Relaxed structures: TaZrCN

In TaZrCN, one N atom in 8 was replaced by O, S or Se. All runs used one cell of 32 atoms, in which the atoms and the lattice relaxed.

O substituting for N in TaZrCN (P4/mmm), 1 in 8, relaxed in PBEsol (VASP):
{"group": "I4/mmm", "cell": {"a": 8.969, "c": 9.082}, "sites": [["C", "16n", 0, 0.2484, 0.2493], ["N", "2b", 0, 0, 0.5], ["N", "4c", 0, 0.5, 0], ["N", "8h", 0.2495, 0.2495, 0], ["O", "2a", 0, 0, 0], ["Ta", "4d", 0, 0.5, 0.25], ["Ta", "4e", 0, 0, 0.267], ["Ta", "8f", 0.25, 0.25, 0.25], ["Zr", "8i", 0, 0.2559, 0], ["Zr", "8j", 0, 0.2522, 0.5]]}

S substituting for N in TaZrCN (P4/mmm), 1 in 8, relaxed in PBEsol (VASP):
{"group": "I4/mmm", "cell": {"a": 9.064, "c": 9.13}, "sites": [["C", "16n", 0, 0.2492, 0.25], ["N", "2b", 0, 0, 0.5], ["N", "4c", 0, 0.5, 0], ["N", "8h", 0.2495, 0.2495, 0.5], ["S", "2a", 0, 0, 0], ["Ta", "4d", 0, 0.5, 0.25], ["Ta", "4e", 0, 0, 0.2711], ["Ta", "8f", 0.25, 0.25, 0.25], ["Zr", "8i", 0, 0.2671, 0], ["Zr", "8j", 0, 0.2505, 0.5]]}

Se substituting for N in TaZrCN (P4/mmm), 1 in 8, relaxed in PBEsol (VASP):
{"group": "I4/mmm", "cell": {"a": 9.103, "c": 9.161}, "sites": [["C", "16n", 0, 0.2491, 0.25], ["N", "2b", 0, 0, 0.5], ["N", "4c", 0, 0.5, 0], ["N", "8h", 0.2495, 0.2495, 0.5], ["Se", "2a", 0, 0, 0], ["Ta", "4d", 0, 0.5, 0.25], ["Ta", "4e", 0, 0, 0.2757], ["Ta", "8f", 0.25, 0.25, 0.25], ["Zr", "8i", 0, 0.2719, 0], ["Zr", "8j", 0, 0.2502, 0.5]]}
